Relaxed structures: Hg2Zn2SSe3

In Hg2Zn2SSe3, every Hg atom was replaced by Sn or Pb. Each began in the structure of Hg2Zn2SSe3, and the atoms and the lattice relaxed within its symmetry.

Hg2Zn2SSe3 (R3m), relaxed in LDA+U (VASP):
{"group": "R3m", "cell": {"a": 4.017, "c": 40.384}, "sites": [["Hg", "3a", 0, 0, 0.5011], ["Hg", "3a", 0, 0, 0.7417], ["S", "3a", 0, 0, 0.68], ["Se", "3a", 0, 0, 0.1963], ["Se", "3a", 0, 0, 0.4374], ["Se", "3a", 0, 0, 0.9397], ["Zn", "3a", 0, 0, 0.255], ["Zn", "3a", 0, 0, 0.9988]]}

Hg2Zn2SSe3 (R3m), relaxed in r2SCAN+rVV10 (our DFT code):
{"group": "R3m", "cell": {"a": 4.084, "c": 41.061}, "sites": [["Hg", "3a", 0, 0, 0.2575], ["Hg", "3a", 0, 0, 0.4993], ["S", "3a", 0, 0, 0.3189], ["Se", "3a", 0, 0, 0.0604], ["Se", "3a", 0, 0, 0.5626], ["Se", "3a", 0, 0, 0.8047], ["Zn", "3a", 0, 0, 0.0009], ["Zn", "3a", 0, 0, 0.7457]]}

Hg2Zn2SSe3 (R3m), relaxed in LDA (CP2K):
{"group": "R3m", "cell": {"a": 4.05, "c": 40.557}, "sites": [["Hg", "3a", 0, 0, 0.2574], ["Hg", "3a", 0, 0, 0.4992], ["S", "3a", 0, 0, 0.319], ["Se", "3a", 0, 0, 0.0604], ["Se", "3a", 0, 0, 0.5628], ["Se", "3a", 0, 0, 0.805], ["Zn", "3a", 0, 0, 0.0006], ["Zn", "3a", 0, 0, 0.7456]]}

Sn2Zn2SSe3 (R3m), unstable to distortion according to a learned potential, relaxed in PBEsol (our DFT code):
{"group": "R3m", "cell": {"a": 3.911, "c": 48.514}, "sites": [["S", "3a", 0, 0, 0.6713], ["Se", "3a", 0, 0, 0.205], ["Se", "3a", 0, 0, 0.4385], ["Se", "3a", 0, 0, 0.9397], ["Sn", "3a", 0, 0, 0.5057], ["Sn", "3a", 0, 0, 0.7391], ["Zn", "3a", 0, 0, 0.2578], ["Zn", "3a", 0, 0, 0.993]]}

Sn2Zn2SSe3 (R3m), unstable to distortion according to a learned potential, relaxed in LDA+U (VASP):
{"group": "R3m", "cell": {"a": 3.832, "c": 47.374}, "sites": [["S", "3a", 0, 0, 0.6712], ["Se", "3a", 0, 0, 0.206], ["Se", "3a", 0, 0, 0.4387], ["Se", "3a", 0, 0, 0.9402], ["Sn", "3a", 0, 0, 0.5051], ["Sn", "3a", 0, 0, 0.7379], ["Zn", "3a", 0, 0, 0.2581], ["Zn", "3a", 0, 0, 0.9928]]}

Sn2Zn2SSe3 (R3m), unstable to distortion according to a learned potential, relaxed in r2SCAN+rVV10 (our DFT code):
{"group": "R3m", "cell": {"a": 3.915, "c": 49.882}, "sites": [["S", "3a", 0, 0, 0.6691], ["Se", "3a", 0, 0, 0.2058], ["Se", "3a", 0, 0, 0.4378], ["Se", "3a", 0, 0, 0.939], ["Sn", "3a", 0, 0, 0.5077], ["Sn", "3a", 0, 0, 0.7396], ["Zn", "3a", 0, 0, 0.2586], ["Zn", "3a", 0, 0, 0.9924]]}

Sn2Zn2SSe3 (R3m), unstable to distortion according to a learned potential, relaxed in HISS+SOC (our DFT code):
{"group": "R3m", "cell": {"a": 3.927, "c": 52.189}, "sites": [["S", "3a", 0, 0, 0.6668], ["Se", "3a", 0, 0, 0.2057], ["Se", "3a", 0, 0, 0.4368], ["Se", "3a", 0, 0, 0.9378], ["Sn", "3a", 0, 0, 0.51], ["Sn", "3a", 0, 0, 0.741], ["Zn", "3a", 0, 0, 0.2597], ["Zn", "3a", 0, 0, 0.9923]]}

Sn2Zn2SSe3 (R3m), unstable to distortion according to a learned potential, relaxed in LDA (CP2K):
{"group": "R3m", "cell": {"a": 3.873, "c": 47.88}, "sites": [["S", "3a", 0, 0, 0.6718], ["Se", "3a", 0, 0, 0.2049], ["Se", "3a", 0, 0, 0.4384], ["Se", "3a", 0, 0, 0.9401], ["Sn", "3a", 0, 0, 0.5053], ["Sn", "3a", 0, 0, 0.7388], ["Zn", "3a", 0, 0, 0.2576], ["Zn", "3a", 0, 0, 0.9931]]}

Pb2Zn2SSe3 (R3m), unstable to distortion according to a learned potential, relaxed in LDA+U (VASP):
{"group": "R3m", "cell": {"a": 3.911, "c": 47.25}, "sites": [["Pb", "3a", 0, 0, 0.5053], ["Pb", "3a", 0, 0, 0.7372], ["S", "3a", 0, 0, 0.6705], ["Se", "3a", 0, 0, 0.2068], ["Se", "3a", 0, 0, 0.4391], ["Se", "3a", 0, 0, 0.9399], ["Zn", "3a", 0, 0, 0.2589], ["Zn", "3a", 0, 0, 0.9924]]}

Pb2Zn2SSe3 (R3m), unstable to distortion according to a learned potential, relaxed in r2SCAN+rVV10 (our DFT code):
{"group": "R3m", "cell": {"a": 3.994, "c": 48.424}, "sites": [["Pb", "3a", 0, 0, 0.506], ["Pb", "3a", 0, 0, 0.7381], ["S", "3a", 0, 0, 0.6706], ["Se", "3a", 0, 0, 0.2059], ["Se", "3a", 0, 0, 0.4384], ["Se", "3a", 0, 0, 0.9395], ["Zn", "3a", 0, 0, 0.2588], ["Zn", "3a", 0, 0, 0.9926]]}

Pb2Zn2SSe3 (R3m), unstable to distortion according to a learned potential, relaxed in HISS+SOC (our DFT code):
{"group": "R3m", "cell": {"a": 4.0, "c": 49.642}, "sites": [["Pb", "3a", 0, 0, 0.5076], ["Pb", "3a", 0, 0, 0.7392], ["S", "3a", 0, 0, 0.6692], ["Se", "3a", 0, 0, 0.2057], ["Se", "3a", 0, 0, 0.4377], ["Se", "3a", 0, 0, 0.9387], ["Zn", "3a", 0, 0, 0.2595], ["Zn", "3a", 0, 0, 0.9925]]}

Pb2Zn2SSe3 (R3m), unstable to distortion according to a learned potential, relaxed in LDA (CP2K):
{"group": "R3m", "cell": {"a": 3.934, "c": 47.622}, "sites": [["Pb", "3a", 0, 0, 0.5054], ["Pb", "3a", 0, 0, 0.7384], ["S", "3a", 0, 0, 0.6713], ["Se", "3a", 0, 0, 0.2053], ["Se", "3a", 0, 0, 0.4386], ["Se", "3a", 0, 0, 0.9398], ["Zn", "3a", 0, 0, 0.2582], ["Zn", "3a", 0, 0, 0.993]]}

Pb2Zn2SSe3 (R3m), held on the lattice of Hg2Zn2SSe3, relaxed in r2SCAN (our DFT code):
{"group": "R3m", "cell": {"a": 4.111, "c": 41.196}, "sites": [["Pb", "3a", 0, 0, 0.5052], ["Pb", "3a", 0, 0, 0.7359], ["S", "3a", 0, 0, 0.6681], ["Se", "3a", 0, 0, 0.2057], ["Se", "3a", 0, 0, 0.4373], ["Se", "3a", 0, 0, 0.9383], ["Zn", "3a", 0, 0, 0.2634], ["Zn", "3a", 0, 0, 0.9961]]}

Pb2Zn2SSe3 (R3m), held on the lattice of Hg2Zn2SSe3, relaxed in PBEsol (our DFT code):
{"group": "R3m", "cell": {"a": 4.086, "c": 40.852}, "sites": [["Pb", "3a", 0, 0, 0.2648], ["Pb", "3a", 0, 0, 0.4951], ["S", "3a", 0, 0, 0.3328], ["Se", "3a", 0, 0, 0.0614], ["Se", "3a", 0, 0, 0.5629], ["Se", "3a", 0, 0, 0.794], ["Zn", "3a", 0, 0, 0.003], ["Zn", "3a", 0, 0, 0.736]]}

Pb2Zn2SSe3 (R3m), held on the lattice of Hg2Zn2SSe3, relaxed in LDA+U (VASP):
{"group": "R3m", "cell": {"a": 4.017, "c": 40.378}, "sites": [["Pb", "3a", 0, 0, 0.5052], ["Pb", "3a", 0, 0, 0.7344], ["S", "3a", 0, 0, 0.6661], ["Se", "3a", 0, 0, 0.2076], ["Se", "3a", 0, 0, 0.4376], ["Se", "3a", 0, 0, 0.9383], ["Zn", "3a", 0, 0, 0.2648], ["Zn", "3a", 0, 0, 0.996]]}

Pb2Zn2SSe3 (R3m), held on the lattice of Hg2Zn2SSe3, relaxed in r2SCAN+rVV10 (our DFT code):
{"group": "R3m", "cell": {"a": 4.084, "c": 41.059}, "sites": [["Pb", "3a", 0, 0, 0.5051], ["Pb", "3a", 0, 0, 0.7355], ["S", "3a", 0, 0, 0.6677], ["Se", "3a", 0, 0, 0.2059], ["Se", "3a", 0, 0, 0.4373], ["Se", "3a", 0, 0, 0.9384], ["Zn", "3a", 0, 0, 0.2637], ["Zn", "3a", 0, 0, 0.9964]]}

Pb2Zn2SSe3 (R3m), held on the lattice of Hg2Zn2SSe3, relaxed in HISS+SOC (our DFT code):
{"group": "R3m", "cell": {"a": 4.101, "c": 40.726}, "sites": [["Pb", "3a", 0, 0, 0.5056], ["Pb", "3a", 0, 0, 0.7364], ["S", "3a", 0, 0, 0.668], ["Se", "3a", 0, 0, 0.2052], ["Se", "3a", 0, 0, 0.4372], ["Se", "3a", 0, 0, 0.9378], ["Zn", "3a", 0, 0, 0.2636], ["Zn", "3a", 0, 0, 0.9962]]}

Pb2Zn2SSe3 (R3m), held on the lattice of Hg2Zn2SSe3, relaxed in LDA (CP2K):
{"group": "R3m", "cell": {"a": 4.051, "c": 40.55}, "sites": [["Pb", "3a", 0, 0, 0.5046], ["Pb", "3a", 0, 0, 0.7356], ["S", "3a", 0, 0, 0.6678], ["Se", "3a", 0, 0, 0.2052], ["Se", "3a", 0, 0, 0.437], ["Se", "3a", 0, 0, 0.9389], ["Zn", "3a", 0, 0, 0.2634], ["Zn", "3a", 0, 0, 0.9975]]}
